Relaxed structures: ZrAgAl

Films of ZrAgAl were cut with (001), (010), (100) or (110) faces. Each has the bulk's composition, and bare surfaces. Indices refer to the conventional cell of the ordered crystal (Cmcm). The in-plane lattice was held at the bulk's, and all atoms relaxed.

ZrAgAl (Cmcm), relaxed in PBEsol:
{"group": "Cmcm", "cell": {"a": 3.1, "b": 16.02, "c": 4.339}, "sites": [["Ag", "4c", 0, 0.2906, 0.75], ["Al", "4c", 0, 0.4564, 0.75], ["Zr", "4c", 0, 0.1126, 0.75]]}

ZrAgAl (Cmcm), relaxed in r2SCAN+SOC:
{"group": "Cmcm", "cell": {"a": 3.148, "b": 16.118, "c": 4.355}, "sites": [["Ag", "4c", 0, 0.2905, 0.75], ["Al", "4c", 0, 0.4563, 0.75], ["Zr", "4c", 0, 0.1112, 0.75]]}

The (001) surface of ZrAgAl (Cmcm), 10.8 Å film, relaxed in r2SCAN:
15
Lattice="8.2137 -0.0141 0 -0.5981 3.091 0 0 0 21.679" pbc="T T F"
Al 7.29 1.411 6.347
Zr 1.707 0.33 6.632
Ag 4.621 0.894 6.721
Zr 5.899 2.745 8.622
Al 0.347 1.671 8.667
Ag 3.001 2.184 8.733
Zr 1.74 0.337 10.84
Ag 4.62 0.894 10.84
Al 7.208 1.395 10.84
Ag 3.001 2.184 12.946
Al 0.347 1.671 13.012
Zr 5.899 2.745 13.057
Zr 1.707 0.33 15.047
Ag 4.621 0.894 14.958
Al 7.29 1.411 15.332

The (001) surface of ZrAgAl (Cmcm), 10.8 Å film, relaxed in PBEsol:
15
Lattice="8.1588 0 0 -0.5889 3.0434 0 0 0 21.679" pbc="T T F"
Al 7.238 1.4 6.35
Zr 1.718 0.333 6.649
Ag 4.596 0.889 6.73
Zr 5.844 2.709 8.637
Al 0.345 1.646 8.669
Ag 2.983 2.156 8.742
Zr 1.742 0.337 10.84
Ag 4.587 0.888 10.84
Al 7.162 1.386 10.84
Ag 2.983 2.156 12.937
Al 0.345 1.646 13.01
Zr 5.844 2.709 13.042
Ag 4.596 0.889 14.949
Zr 1.718 0.333 15.03
Al 7.238 1.4 15.329

The (001) surface of ZrAgAl (Cmcm), 10.8 Å film, relaxed in r2SCAN+SOC:
15
Lattice="8.2112 -0.0145 0 -0.5981 3.0909 0 0 0 21.679" pbc="T T F"
Al 7.287 1.41 6.347
Zr 1.708 0.33 6.632
Ag 4.62 0.894 6.723
Zr 5.897 2.744 8.623
Al 0.348 1.671 8.667
Ag 3 2.184 8.733
Zr 1.74 0.337 10.84
Ag 4.618 0.893 10.84
Al 7.205 1.394 10.84
Ag 3 2.184 12.946
Al 0.348 1.671 13.012
Zr 5.897 2.744 13.056
Zr 1.708 0.33 15.047
Ag 4.62 0.894 14.956
Al 7.287 1.41 15.332

The (010) surface of ZrAgAl (Cmcm), 8.0 Å film, relaxed in r2SCAN:
6
Lattice="4.3556 0 0 0 3.1483 0 0 0 19.7098" pbc="T T F"
Ag 1.089 0 6.516
Zr 3.267 1.574 8.094
Al 1.089 0 9.165
Al 3.267 0 10.545
Zr 1.089 1.574 11.615
Ag 3.267 0 13.193

The (010) surface of ZrAgAl (Cmcm), 8.0 Å film, relaxed in PBEsol:
6
Lattice="4.3394 0 0 0 3.0998 0 0 0 19.7098" pbc="T T F"
Ag 1.085 0 6.548
Zr 3.255 1.55 8.081
Al 1.085 0 9.169
Al 3.255 0 10.541
Zr 1.085 1.55 11.629
Ag 3.255 0 13.162

The (010) surface of ZrAgAl (Cmcm), 8.0 Å film, relaxed in r2SCAN+SOC:
6
Lattice="4.3547 0 0 0 3.1482 0 0 0 19.7098" pbc="T T F"
Ag 1.089 0 6.52
Zr 3.266 1.574 8.094
Al 1.089 0 9.166
Al 3.266 0 10.544
Zr 1.089 1.574 11.616
Ag 3.266 0 13.19

The (100) surface of ZrAgAl (Cmcm), 9.3 Å film, relaxed in r2SCAN:
36
Lattice="16.123 0 0 0 4.3556 0 0 0 20.7493" pbc="T T F"
Al 0.738 1.089 6.286
Al 15.385 3.267 6.286
Zr 6.439 1.089 6.631
Zr 9.684 3.267 6.631
Ag 3.424 1.089 6.741
Ag 12.699 3.267 6.741
Zr 14.338 1.089 7.794
Zr 1.785 3.267 7.794
Ag 11.391 1.089 8.008
Ag 4.732 3.267 8.008
Al 8.776 1.089 8.16
Al 7.347 3.267 8.16
Al 0.712 1.089 9.385
Al 15.411 3.267 9.385
Ag 3.381 1.089 9.65
Ag 12.742 3.267 9.65
Zr 6.312 1.089 9.726
Zr 9.811 3.267 9.726
Zr 14.373 1.089 11.024
Zr 1.75 3.267 11.024
Ag 11.442 1.089 11.099
Ag 4.681 3.267 11.099
Al 8.773 1.089 11.364
Al 7.35 3.267 11.364
Al 0.715 1.089 12.589
Al 15.408 3.267 12.589
Ag 3.329 1.089 12.742
Ag 12.794 3.267 12.742
Zr 6.277 1.089 12.956
Zr 9.846 3.267 12.956
Ag 11.486 1.089 14.008
Ag 4.637 3.267 14.008
Zr 14.501 1.089 14.118
Zr 1.622 3.267 14.118
Al 8.799 1.089 14.463
Al 7.324 3.267 14.463

The (100) surface of ZrAgAl (Cmcm), 9.3 Å film, relaxed in PBEsol:
36
Lattice="16.0205 0 0 0 4.3394 0 0 0 20.7493" pbc="T T F"
Al 0.745 1.085 6.342
Al 15.275 3.255 6.342
Zr 6.338 1.085 6.664
Zr 9.683 3.255 6.664
Ag 3.389 1.085 6.815
Ag 12.632 3.255 6.815
Zr 14.24 1.085 7.851
Zr 1.781 3.255 7.851
Ag 11.324 1.085 8.048
Ag 4.697 3.255 8.048
Al 8.716 1.085 8.147
Al 7.305 3.255 8.147
Al 0.71 1.085 9.427
Al 15.31 3.255 9.427
Ag 3.354 1.085 9.676
Zr 6.255 1.085 9.705
Zr 9.765 3.255 9.705
Ag 12.666 3.255 9.676
Zr 14.266 1.085 11.045
Zr 1.755 3.255 11.045
Ag 11.365 1.085 11.073
Ag 4.656 3.255 11.073
Al 8.72 1.085 11.322
Al 7.3 3.255 11.322
Al 0.705 1.085 12.602
Al 15.315 3.255 12.602
Ag 3.313 1.085 12.701
Ag 12.707 3.255 12.701
Zr 6.229 1.085 12.898
Zr 9.791 3.255 12.898
Ag 11.399 1.085 13.934
Ag 4.621 3.255 13.934
Zr 14.348 1.085 14.085
Zr 1.673 3.255 14.085
Al 8.755 1.085 14.408
Al 7.265 3.255 14.408

The (100) surface of ZrAgAl (Cmcm), 9.3 Å film, relaxed in r2SCAN+SOC:
36
Lattice="16.1179 0 0 0 4.3547 0 0 0 20.7493" pbc="T T F"
Al 0.738 1.089 6.286
Al 15.379 3.266 6.286
Zr 6.432 1.089 6.63
Zr 9.685 3.266 6.63
Ag 3.422 1.089 6.744
Ag 12.696 3.266 6.744
Zr 14.334 1.089 7.795
Zr 1.784 3.266 7.795
Ag 11.387 1.089 8.009
Ag 4.73 3.266 8.009
Al 8.773 1.089 8.157
Al 7.345 3.266 8.157
Al 0.712 1.089 9.387
Al 15.406 3.266 9.387
Ag 3.379 1.089 9.651
Zr 6.309 1.089 9.724
Zr 9.809 3.266 9.724
Ag 12.738 3.266 9.651
Zr 14.368 1.089 11.025
Zr 1.75 3.266 11.025
Ag 11.438 1.089 11.099
Ag 4.68 3.266 11.099
Al 8.771 1.089 11.362
Al 7.347 3.266 11.362
Al 0.714 1.089 12.592
Al 15.404 3.266 12.592
Ag 3.329 1.089 12.741
Ag 12.789 3.266 12.741
Zr 6.275 1.089 12.955
Zr 9.843 3.266 12.955
Ag 11.481 1.089 14.005
Ag 4.637 3.266 14.005
Zr 14.491 1.089 14.119
Zr 1.627 3.266 14.119
Al 8.797 1.089 14.463
Al 7.321 3.266 14.463

The (110) surface of ZrAgAl (Cmcm), 9.1 Å film, relaxed in r2SCAN:
18
Lattice="4.3556 0 0 0 8.2137 0 0 0 21.4442" pbc="T T F"
Zr 1.089 1.889 6.581
Al 1.089 7.237 7.323
Ag 1.089 4.621 7.41
Al 3.267 0.383 7.552
Ag 3.267 3.018 8.259
Zr 3.267 5.941 8.813
Zr 1.089 1.139 9.484
Ag 1.089 4 10.217
Al 1.089 6.638 10.565
Al 3.267 8.011 10.879
Ag 3.267 2.435 11.228
Zr 3.267 5.297 11.96
Zr 1.089 0.494 12.631
Ag 1.089 3.417 13.185
Al 1.089 6.052 13.892
Ag 3.267 1.814 14.034
Al 3.267 7.412 14.121
Zr 3.267 4.546 14.863

The (110) surface of ZrAgAl (Cmcm), 9.1 Å film, relaxed in PBEsol:
18
Lattice="4.3394 0 0 0 8.1588 0 0 0 21.4442" pbc="T T F"
Zr 1.085 1.879 6.651
Al 1.085 7.164 7.386
Ag 1.085 4.57 7.468
Al 3.255 0.377 7.622
Ag 3.255 2.986 8.297
Zr 3.255 5.867 8.848
Zr 1.085 1.138 9.504
Ag 1.085 3.969 10.236
Al 1.085 6.589 10.567
Al 3.255 7.962 10.877
Ag 3.255 2.424 11.209
Zr 3.255 5.254 11.94
Zr 1.085 0.525 12.597
Ag 1.085 3.407 13.147
Al 1.085 6.015 13.822
Ag 3.255 1.822 13.976
Al 3.255 7.387 14.058
Zr 3.255 4.513 14.794

The (110) surface of ZrAgAl (Cmcm), 9.1 Å film, relaxed in r2SCAN+SOC:
18
Lattice="4.3547 0 0 0 8.2112 0 0 0 21.4442" pbc="T T F"
Zr 1.089 1.89 6.58
Al 1.089 7.234 7.322
Ag 1.089 4.618 7.414
Al 3.266 0.383 7.549
Ag 3.266 3.016 8.26
Zr 3.266 5.939 8.814
Zr 1.089 1.139 9.483
Ag 1.089 3.999 10.218
Al 1.089 6.636 10.566
Al 3.266 8.009 10.879
Ag 3.266 2.435 11.226
Zr 3.266 5.295 11.962
Zr 1.089 0.494 12.631
Ag 1.089 3.417 13.184
Al 1.089 6.05 13.895
Ag 3.266 1.815 14.03
Al 3.266 7.41 14.122
Zr 3.266 4.543 14.864
